Relaxed structures: V8Sn

In V8Sn, a fraction x of the V atoms was replaced by W. Every composition used one cell of 9 atoms with 8 of these sites, and the atoms and the lattice relaxed.

V8Sn (I4/mmm), relaxed in PBEsol (VASP):
{"group": "I4/mmm", "cell": {"a": 9.068, "c": 3.04}, "sites": [["Sn", "2a", 0, 0, 0], ["V", "8h", 0.1784, 0.1784, 0.5], ["V", "8i", 0, 0.3403, 0]]}

V5W3Sn (Imm2), relaxed in PBEsol (VASP):
{"group": "Imm2", "cell": {"a": 3.106, "b": 9.249, "c": 9.237}, "sites": [["Sn", "2a", 0, 0, 0.0083], ["V", "2a", 0, 0, 0.6599], ["V", "4d", 0, 0.3219, 0.6752], ["V", "4d", 0, 0.3387, 0.9998], ["W", "2a", 0, 0, 0.3385], ["W", "4d", 0, 0.3267, 0.3216]]}

V4W4Sn (Imm2), relaxed in PBEsol (VASP):
{"group": "Imm2", "cell": {"a": 3.119, "b": 9.273, "c": 9.34}, "sites": [["Sn", "2a", 0, 0, 0.0109], ["V", "2a", 0, 0, 0.3362], ["V", "2a", 0, 0, 0.661], ["V", "4d", 0, 0.3226, 0.675], ["W", "4d", 0, 0.3275, 0.3226], ["W", "4d", 0, 0.3363, 0.9984]]}

V2W6Sn (Immm), relaxed in PBEsol (VASP):
{"group": "Immm", "cell": {"a": 3.136, "b": 9.435, "c": 9.495}, "sites": [["Sn", "2a", 0, 0, 0], ["V", "4i", 0, 0, 0.335], ["W", "4g", 0, 0.3362, 0], ["W", "8l", 0, 0.3273, 0.3259]]}

W8Sn (I4/mmm), relaxed in r2SCAN (VASP):
{"group": "I4/mmm", "cell": {"a": 9.599, "c": 3.201}, "sites": [["Sn", "2a", 0, 0, 0], ["W", "8h", 0.1727, 0.1727, 0.5], ["W", "8i", 0, 0.3323, 0]]}

W8Sn (I4/mmm), relaxed in PBEsol (VASP):
{"group": "I4/mmm", "cell": {"a": 9.552, "c": 3.183}, "sites": [["Sn", "2a", 0, 0, 0], ["W", "8h", 0.1724, 0.1724, 0.5], ["W", "8i", 0, 0.3326, 0]]}
